Relaxed structures: Hg2TeS

In Hg2TeS, every Hg atom was replaced by Al or Ga. Each began in the structure of Hg2TeS, and the atoms and the lattice relaxed within its symmetry.

Ga2TeS (P4/mmm), unstable to distortion according to a learned potential, relaxed in PBEsol (Quantum ESPRESSO):
{"group": "P4/mmm", "cell": {"a": 3.907, "c": 5.539}, "sites": [["Ga", "1a", 0, 0, 0], ["Ga", "1d", 0.5, 0.5, 0.5], ["S", "1b", 0, 0, 0.5], ["Te", "1c", 0.5, 0.5, 0]]}

Al2TeS (P4/mmm), held on the lattice of Hg2TeS, relaxed in r2SCAN (VASP):
{"group": "P4/mmm", "cell": {"a": 4.137, "c": 5.836}, "sites": [["Al", "1a", 0, 0, 0], ["Al", "1d", 0.5, 0.5, 0.5], ["S", "1b", 0, 0, 0.5], ["Te", "1c", 0.5, 0.5, 0]]}

Al2TeS (P4/mmm), held on the lattice of Hg2TeS, relaxed in PBEsol (Quantum ESPRESSO):
{"group": "P4/mmm", "cell": {"a": 4.089, "c": 5.745}, "sites": [["Al", "1a", 0, 0, 0], ["Al", "1d", 0.5, 0.5, 0.5], ["S", "1b", 0, 0, 0.5], ["Te", "1c", 0.5, 0.5, 0]]}
